Relaxed structures: Nb3S4

In Nb3S4, one Nb atom in 12 was replaced by Ti or Ta. All runs used one cell of 28 atoms, in which the atoms and the lattice relaxed.

Ti substituting for Nb in Nb3S4 (P63/m), 1 in 12, relaxed in r2SCAN:
28
Lattice="0 0 6.7618 4.7807 8.3433 0 -4.8853 8.4039 0" pbc="T T T"
S -0.049 5.512 0.845
S 1.73 8.913 0.845
Nb -0.71 9.357 0.845
S -2.947 10.787 0.845
Nb 1.856 11.506 0.845
Nb -1.336 12.683 0.845
S 1.039 13.855 0.845
Nb 0.681 7.363 2.365
S -1.154 2.906 2.537
Nb 1.247 4.042 2.529
Nb -1.984 5.248 2.544
S 2.863 5.938 2.518
S -1.719 7.906 2.562
S -0.092 11.172 2.555
S -0.005 5.591 4.226
S 1.522 8.835 4.226
Ti -0.812 9.433 4.226
S -2.971 10.796 4.226
Nb 1.858 11.496 4.226
Nb -1.354 12.695 4.226
S 1.03 13.847 4.226
S -1.154 2.906 5.915
Nb 1.247 4.042 5.923
Nb -1.984 5.248 5.908
S 2.863 5.938 5.934
S -1.719 7.906 5.89
S -0.092 11.172 5.898
Nb 0.681 7.363 6.087

Ti substituting for Nb in Nb3S4 (P63/m), 1 in 12, relaxed in PBEsol:
28
Lattice="0 0 6.6744 4.7312 8.2354 0 -4.8069 8.2793 0" pbc="T T T"
S -0.027 5.465 0.834
S 1.711 8.76 0.834
Nb -0.708 9.24 0.834
S -2.894 10.633 0.834
Nb 1.824 11.316 0.834
Nb -1.261 12.497 0.834
S 1.036 13.661 0.834
Nb 0.672 7.252 2.426
S -1.126 2.867 2.5
Nb 1.201 4.002 2.497
Nb -1.917 5.216 2.497
S 2.833 5.867 2.492
S -1.726 7.793 2.53
S -0.069 11.004 2.521
S -0.006 5.502 4.172
S 1.588 8.742 4.172
Ti -0.761 9.275 4.172
S -2.901 10.641 4.172
Nb 1.835 11.31 4.172
Nb -1.275 12.508 4.172
S 1.043 13.655 4.172
S -1.126 2.867 5.843
Nb 1.201 4.002 5.846
Nb -1.917 5.216 5.846
S -1.726 7.793 5.813
S -0.069 11.004 5.822
S 2.833 5.867 5.851
Nb 0.672 7.252 5.917

Ti substituting for Nb in Nb3S4 (P63/m), 1 in 12, relaxed in HSE06:
28
Lattice="0 0 6.6944 4.7602 8.3032 0 -4.8656 8.3642 0" pbc="T T T"
S -0.056 5.479 0.837
S 1.721 8.883 0.837
Nb -0.705 9.316 0.837
S -2.931 10.73 0.837
Nb 1.853 11.457 0.837
Nb -1.339 12.619 0.837
S 1.025 13.785 0.837
Nb 0.68 7.325 2.322
S -1.142 2.898 2.512
Nb 1.248 4.022 2.502
Nb -1.983 5.218 2.521
S 2.847 5.913 2.49
S -1.708 7.861 2.539
S -0.092 11.122 2.531
S -0.002 5.565 4.184
S 1.508 8.803 4.184
Ti -0.805 9.394 4.184
S -2.954 10.739 4.184
Nb 1.852 11.445 4.184
Nb -1.355 12.635 4.184
S 1.014 13.777 4.184
Nb -1.983 5.218 5.847
S -1.708 7.861 5.829
S -0.092 11.122 5.837
S -1.142 2.898 5.856
Nb 1.248 4.022 5.866
S 2.847 5.913 5.878
Nb 0.68 7.325 6.046

Ta substituting for Nb in Nb3S4 (P63/m), 1 in 12, relaxed in r2SCAN:
28
Lattice="0 0 6.7707 4.8194 8.3421 0 -4.8276 8.3468 0" pbc="T T T"
S -0.005 5.56 0.846
S 1.761 8.826 0.846
Nb -0.679 9.287 0.846
S -2.878 10.747 0.846
Nb 1.938 11.452 0.846
Nb -1.269 12.64 0.846
S 1.104 13.795 0.846
S -1.111 2.889 2.539
Nb 1.263 4.044 2.542
Nb -1.944 5.231 2.539
S 2.869 5.94 2.538
Nb 0.677 7.404 2.532
S -1.77 7.878 2.549
S -0.008 11.122 2.547
S -0.002 5.559 4.232
S 1.74 8.835 4.232
Ta -0.689 9.284 4.232
S -2.866 10.738 4.232
Nb 1.94 11.459 4.232
Nb -1.269 12.645 4.232
S 1.105 13.801 4.232
S -1.111 2.889 5.925
Nb 1.263 4.044 5.922
Nb -1.944 5.231 5.924
S 2.869 5.94 5.925
Nb 0.677 7.404 5.931
S -1.77 7.878 5.914
S -0.008 11.122 5.916

Ta substituting for Nb in Nb3S4 (P63/m), 1 in 12, relaxed in PBEsol:
28
Lattice="0 0 6.6774 4.7682 8.2583 0 -4.7724 8.2607 0" pbc="T T T"
S -0.002 5.503 0.835
S 1.747 8.74 0.835
Nb -0.678 9.218 0.835
S -2.842 10.634 0.835
Nb 1.898 11.316 0.835
Nb -1.222 12.504 0.835
S 1.09 13.655 0.835
S -1.094 2.86 2.504
Nb 1.22 4.012 2.506
Nb -1.901 5.199 2.504
S 2.837 5.884 2.503
Nb 0.68 7.3 2.498
S -1.751 7.788 2.511
S -0.005 11.012 2.51
S 0 5.503 4.173
S 1.73 8.748 4.173
Ta -0.689 9.216 4.173
S -2.834 10.628 4.173
Nb 1.9 11.322 4.173
Nb -1.221 12.508 4.173
S 1.092 13.661 4.173
S -1.094 2.86 5.843
Nb 1.22 4.012 5.841
Nb -1.901 5.199 5.843
S 2.837 5.884 5.844
Nb 0.68 7.3 5.848
S -1.751 7.788 5.836
S -0.005 11.012 5.837

Ta substituting for Nb in Nb3S4 (P63/m), 1 in 12, relaxed in HSE06:
28
Lattice="0 0 6.7364 4.7774 8.2736 0 -4.7961 8.2844 0" pbc="T T T"
S -0.008 5.517 0.842
S 1.746 8.754 0.842
Nb -0.678 9.214 0.842
S -2.865 10.661 0.842
Nb 1.916 11.362 0.842
Nb -1.269 12.543 0.842
S 1.084 13.689 0.842
S -1.102 2.865 2.526
Nb 1.252 4.013 2.527
Nb -1.932 5.191 2.523
S 2.847 5.897 2.525
Nb 0.666 7.344 2.518
S -1.767 7.815 2.532
S -0.015 11.038 2.532
S -0.005 5.516 4.21
S 1.728 8.76 4.21
Ta -0.69 9.21 4.21
S -2.857 10.655 4.21
Nb 1.918 11.368 4.21
Nb -1.268 12.548 4.21
S 1.088 13.695 4.21
S -1.102 2.865 5.895
Nb 1.252 4.013 5.894
Nb -1.932 5.191 5.897
S 2.847 5.897 5.895
Nb 0.666 7.344 5.903
S -1.767 7.815 5.889
S -0.015 11.038 5.888
